Relaxed structures: B2NAs

A uniaxial stress strained B2NAs along [110]. Positive strain is tensile. Indices refer to the conventional cell of the ordered crystal (P-4m2). The atoms and the rest of the lattice relaxed, so that the only stress is the imposed one.

B2NAs (P-4m2), relaxed in revPBE (Quantum ESPRESSO):
{"group": "P-4m2", "cell": {"a": 3.005, "c": 4.311}, "sites": [["As", "1b", 0.5, 0.5, 0], ["B", "2g", 0, 0.5, 0.303], ["N", "1d", 0, 0, 0.5]]}

B2NAs (P-4m2), relaxed in revTPSS (VASP):
{"group": "P-4m2", "cell": {"a": 2.986, "c": 4.285}, "sites": [["As", "1b", 0.5, 0.5, 0], ["B", "2g", 0, 0.5, 0.304], ["N", "1d", 0, 0, 0.5]]}

B2NAs (P-4m2), -3% uniaxial strain along [110], relaxed in r2SCAN (VASP):
{"group": "C222", "cell": {"a": 4.103, "b": 4.258, "c": 4.303}, "sites": [["As", "2b", 0, 0.5, 0], ["B", "4k", 0.25, 0.25, 0.3029], ["N", "2d", 0, 0, 0.5]]}

B2NAs (P-4m2), -3% uniaxial strain along [110], relaxed in PBEsol (VASP):
{"group": "C222", "cell": {"a": 4.079, "b": 4.238, "c": 4.303}, "sites": [["As", "2b", 0, 0.5, 0], ["B", "4k", 0.25, 0.25, 0.3066], ["N", "2d", 0, 0, 0.5]]}

B2NAs (P-4m2), -3% uniaxial strain along [110], relaxed in revPBE (Quantum ESPRESSO):
{"group": "C222", "cell": {"a": 4.122, "b": 4.278, "c": 4.336}, "sites": [["As", "2b", 0, 0.5, 0], ["B", "4k", 0.25, 0.25, 0.304], ["N", "2d", 0, 0, 0.5]]}

B2NAs (P-4m2), -3% uniaxial strain along [110], relaxed in revTPSS (VASP):
{"group": "C222", "cell": {"a": 4.096, "b": 4.254, "c": 4.311}, "sites": [["As", "2b", 0, 0.5, 0], ["B", "4k", 0.25, 0.25, 0.305], ["N", "2d", 0, 0, 0.5]]}

B2NAs (P-4m2), -3% uniaxial strain along [110], relaxed in PBE (CP2K):
{"group": "C222", "cell": {"a": 4.113, "b": 4.269, "c": 4.329}, "sites": [["As", "2b", 0, 0.5, 0], ["B", "4k", 0.25, 0.25, 0.3039], ["N", "2d", 0, 0, 0.5]]}

B2NAs (P-4m2), -1.5% uniaxial strain along [110], relaxed in r2SCAN (VASP):
{"group": "C222", "cell": {"a": 4.167, "b": 4.243, "c": 4.291}, "sites": [["As", "2b", 0, 0.5, 0], ["B", "4k", 0.25, 0.25, 0.3023], ["N", "2d", 0, 0, 0.5]]}

B2NAs (P-4m2), -1.5% uniaxial strain along [110], relaxed in PBEsol (VASP):
{"group": "C222", "cell": {"a": 4.142, "b": 4.221, "c": 4.29}, "sites": [["As", "2b", 0, 0.5, 0], ["B", "4k", 0.25, 0.25, 0.306], ["N", "2d", 0, 0, 0.5]]}

B2NAs (P-4m2), -1.5% uniaxial strain along [110], relaxed in revPBE (Quantum ESPRESSO):
{"group": "C222", "cell": {"a": 4.185, "b": 4.263, "c": 4.323}, "sites": [["As", "2b", 0, 0.5, 0], ["B", "4k", 0.25, 0.25, 0.3035], ["N", "2d", 0, 0, 0.5]]}

B2NAs (P-4m2), -1.5% uniaxial strain along [110], relaxed in revTPSS (VASP):
{"group": "C222", "cell": {"a": 4.159, "b": 4.238, "c": 4.297}, "sites": [["As", "2b", 0, 0.5, 0], ["B", "4k", 0.25, 0.25, 0.3045], ["N", "2d", 0, 0, 0.5]]}

B2NAs (P-4m2), -1.5% uniaxial strain along [110], relaxed in PBE (CP2K):
{"group": "C222", "cell": {"a": 4.177, "b": 4.254, "c": 4.316}, "sites": [["As", "2b", 0, 0.5, 0], ["B", "4k", 0.25, 0.25, 0.3034], ["N", "2d", 0, 0, 0.5]]}

B2NAs (P-4m2), +1.5% uniaxial strain along [110], relaxed in r2SCAN (VASP):
{"group": "C222", "cell": {"a": 4.218, "b": 4.293, "c": 4.269}, "sites": [["As", "2b", 0, 0.5, 0], ["B", "4k", 0.25, 0.25, 0.6987], ["N", "2d", 0, 0, 0.5]]}

B2NAs (P-4m2), +1.5% uniaxial strain along [110], relaxed in PBEsol (VASP):
{"group": "C222", "cell": {"a": 4.19, "b": 4.268, "c": 4.267}, "sites": [["As", "2b", 0, 0.5, 0], ["B", "4k", 0.25, 0.25, 0.6949], ["N", "2d", 0, 0, 0.5]]}

B2NAs (P-4m2), +1.5% uniaxial strain along [110], relaxed in revPBE (Quantum ESPRESSO):
{"group": "C222", "cell": {"a": 4.237, "b": 4.313, "c": 4.301}, "sites": [["As", "2b", 0, 0.5, 0], ["B", "4k", 0.25, 0.25, 0.6975], ["N", "2d", 0, 0, 0.5]]}

B2NAs (P-4m2), +1.5% uniaxial strain along [110], relaxed in revTPSS (VASP):
{"group": "C222", "cell": {"a": 4.208, "b": 4.286, "c": 4.273}, "sites": [["As", "2b", 0, 0.5, 0], ["B", "4k", 0.25, 0.25, 0.6964], ["N", "2d", 0, 0, 0.5]]}

B2NAs (P-4m2), +1.5% uniaxial strain along [110], relaxed in PBE (CP2K):
{"group": "C222", "cell": {"a": 4.228, "b": 4.304, "c": 4.294}, "sites": [["As", "2b", 0, 0.5, 0], ["B", "4k", 0.25, 0.25, 0.6975], ["N", "2d", 0, 0, 0.5]]}

B2NAs (P-4m2), +3% uniaxial strain along [110], relaxed in r2SCAN (VASP):
{"group": "C222", "cell": {"a": 4.207, "b": 4.357, "c": 4.258}, "sites": [["As", "2b", 0, 0.5, 0], ["B", "4k", 0.25, 0.25, 0.6992], ["N", "2d", 0, 0, 0.5]]}

B2NAs (P-4m2), +3% uniaxial strain along [110], relaxed in PBEsol (VASP):
{"group": "C222", "cell": {"a": 4.176, "b": 4.331, "c": 4.257}, "sites": [["As", "2b", 0, 0.5, 0], ["B", "4k", 0.25, 0.25, 0.6953], ["N", "2d", 0, 0, 0.5]]}

B2NAs (P-4m2), +3% uniaxial strain along [110], relaxed in revPBE (Quantum ESPRESSO):
{"group": "C222", "cell": {"a": 4.226, "b": 4.377, "c": 4.291}, "sites": [["As", "2b", 0, 0.5, 0], ["B", "4k", 0.25, 0.25, 0.698], ["N", "2d", 0, 0, 0.5]]}

B2NAs (P-4m2), +3% uniaxial strain along [110], relaxed in revTPSS (VASP):
{"group": "C222", "cell": {"a": 4.195, "b": 4.349, "c": 4.263}, "sites": [["As", "2b", 0, 0.5, 0], ["B", "4k", 0.25, 0.25, 0.6969], ["N", "2d", 0, 0, 0.5]]}

B2NAs (P-4m2), +3% uniaxial strain along [110], relaxed in PBE (CP2K):
{"group": "C222", "cell": {"a": 4.216, "b": 4.367, "c": 4.285}, "sites": [["As", "2b", 0, 0.5, 0], ["B", "4k", 0.25, 0.25, 0.698], ["N", "2d", 0, 0, 0.5]]}

B2NAs (P-4m2), +3% uniaxial strain along [110], other dimensions held, relaxed in r2SCAN (VASP):
{"group": "C222", "cell": {"a": 4.23, "b": 4.357, "c": 4.279}, "sites": [["As", "2b", 0, 0.5, 0], ["B", "4k", 0.25, 0.25, 0.6997], ["N", "2d", 0, 0, 0.5]]}

B2NAs (P-4m2), +3% uniaxial strain along [110], other dimensions held, relaxed in PBEsol (VASP):
{"group": "C222", "cell": {"a": 4.205, "b": 4.331, "c": 4.278}, "sites": [["As", "2b", 0, 0.5, 0], ["B", "4k", 0.25, 0.25, 0.6959], ["N", "2d", 0, 0, 0.5]]}

B2NAs (P-4m2), +3% uniaxial strain along [110], other dimensions held, relaxed in revPBE (Quantum ESPRESSO):
{"group": "C222", "cell": {"a": 4.249, "b": 4.377, "c": 4.312}, "sites": [["As", "2b", 0, 0.5, 0], ["B", "4k", 0.25, 0.25, 0.6985], ["N", "2d", 0, 0, 0.5]]}

B2NAs (P-4m2), +3% uniaxial strain along [110], other dimensions held, relaxed in revTPSS (VASP):
{"group": "C222", "cell": {"a": 4.222, "b": 4.349, "c": 4.285}, "sites": [["As", "2b", 0, 0.5, 0], ["B", "4k", 0.25, 0.25, 0.6975], ["N", "2d", 0, 0, 0.5]]}

B2NAs (P-4m2), +3% uniaxial strain along [110], other dimensions held, relaxed in PBE (CP2K):
{"group": "C222", "cell": {"a": 4.24, "b": 4.367, "c": 4.305}, "sites": [["As", "2b", 0, 0.5, 0], ["B", "4k", 0.25, 0.25, 0.6985], ["N", "2d", 0, 0, 0.5]]}
